Crystal record: Ti6Zn4AlCd (C2/m)

Ti6Zn4AlCd was modelled from Ti3Zn2Ga (Cmmm) by replacing Ga by Cd, then replacing 50% of the Cd by Al in an ordered pattern.

How was it computed?
The geometry is from PBEsol (420 eV cutoff) under symmetry constraints. Values from the hybrid HSE06 and the machine-learned potential PET-OMat-S follow a separate relaxation.

Computing times, on virtual CPUs of a shared AMD EPYC server
Method | k-points | One run
PBEsol | 6×6×5 | 2.2 min on 1 CPU
r2SCAN | 6×6×5 | 90 s on 2 CPUs
HSE06 | 6×6×5 | 72 s on 12 CPUs
PET-OMat-S | n/a | under 1 s on 1 CPU
One run is the wall time to compute the 12-atom cell from scratch, at fixed geometry with those k-points, plus any analysis of its bands, orbitals and charges, which differs between methods.

HSE06 tends to make a metal's bands too wide and its moments too large, so a GGA is often nearer to measurement. The density of states is a broadened average over interpolated bands, and can be 20% or more from the value at the Fermi level itself. The spins were started parallel, and another order may lie lower.

What does the calculation predict?
Property | PBEsol | HSE06 | PET-OMat-S
Formation energy (eV/atom) | −0.202 | n/a | −0.186
Spin moment per atom (μB) | 0.09 | 0.51 | n/a
Volume per atom (Å³) | 15.49 | n/a | 16.21
Bulk modulus (GPa) | 118 | n/a | 103
Density of states within 0.4 eV of E_F (states/eV per atom) | 1.00 | 0.40 | n/a

It has no band gap in PBEsol, and the states at the Fermi level are mainly Ti d. It has none in HSE06 either. With 8×8×7 k-points in place of 6×6×5, PBEsol converged to another spin state.

What is known of its stability?
At 0 K, PBEsol finds no imaginary vibration at the zone centre.

Where are the atoms?
The crystal is monoclinic (C2/m). Its primitive cell in POSCAR format:
Ti6Zn4AlCd
1.0
3.9753 -0.0126 3.9329
-3.9753 0.0126 3.9329
2.0065 -5.951 0
Ti Zn Al Cd
6 4 1 1
Direct
0 0 0
0.5 0.5 0
0.1692 0.8388 0.3391
0.6612 0.3308 0.3391
0.3388 0.6692 0.6609
0.8308 0.1612 0.6609
0.3355 0.1645 0.6662
0.8327 0.6673 0.6623
0.6645 0.8355 0.3338
0.1673 0.3327 0.3377
0.5 0 0
0 0.5 0